Tetragonal Cs2WOCl5 from first principles

This crystal was derived from Rb2WOCl5 (I4mm) by replacing Rb by Cs.

Method
The geometry is from r2SCAN (our DFT code, 500 eV cutoff) under symmetry constraints. Values from the hybrid HSE06 (our DFT code), PBEsol (our DFT code) and the machine-learned potential MACE-MPA-0 follow a separate relaxation.

Computing times, on virtual CPUs of a shared Intel Xeon server
Method | k-points | One run
r2SCAN (our DFT code) | 7×7×7 | 4.5 min on 1 CPU
PBEsol (our DFT code) | 7×7×7 | 2.7 min on 1 CPU
v2-sregTM (VASP) | 7×7×7 | not given
r2SCAN (our DFT code, second run) | 7×7×7 | 3.7 min on 1 CPU
HSEsol (our DFT code) | 7×7×7 | 2.4 min on 12 CPUs
HSE06 (our DFT code) | 7×7×7 | 2.6 min on 12 CPUs
MACE-MPA-0 | n/a | under 1 s on 1 CPU
One run is the wall time to compute the 9-atom cell from scratch, at fixed geometry with those k-points, plus any analysis of its bands, orbitals and charges, which differs between methods.

HSE06 tends to make a metal's bands too wide and its moments too large, so a GGA is often nearer to measurement. The density of states is a broadened average over interpolated bands, and can be 20% or more from the value at the Fermi level itself.

Structure
{"space_group": "I4mm (No. 107)", "abc_angstrom": [7.149, 7.149, 10.535], "angles": [90, 90, 90], "sites": [["O", "2a", 0, 0, 0.9309], ["Cl", "2a", 0, 0, 0.5251], ["Cl", "8c", 0.2644, 0.2644, 0.2486], ["Cs", "4b", 0, 0.5, 0.4984], ["W", "2a", 0, 0, 0.7692]]}

Properties
Property | Method and value
Formation energy (eV/atom) | r2SCAN gives −1.852, HSE06 gives −1.667, PBEsol gives −1.674
Volume per atom (Å³) | r2SCAN gives 29.92, HSE06 gives 31.33, PBEsol gives 28.68, MACE-MPA-0 gives 32.76
Bulk modulus (GPa) | PBEsol gives 12
Density of states at E_F (states/eV per atom) | r2SCAN gives 0.50, HSE06 gives 0.49, PBEsol gives 0.46
Shear modulus (GPa) | PBEsol gives 6
Debye temperature from elasticity (K) | PBEsol gives 133
Highest phonon at Γ (cm⁻¹) | r2SCAN gives 971, PBEsol gives 949, MACE-MPA-0 gives 858

It has no band gap in r2SCAN, and the states at the Fermi level are mainly W d. It has none in HSEsol or HSE06 either.

Stability
At 0 K, r2SCAN finds no imaginary vibration at the zone centre, though MACE-MPA-0 finds it unstable, with imaginary vibration at the zone centre (down to 25i cm⁻¹).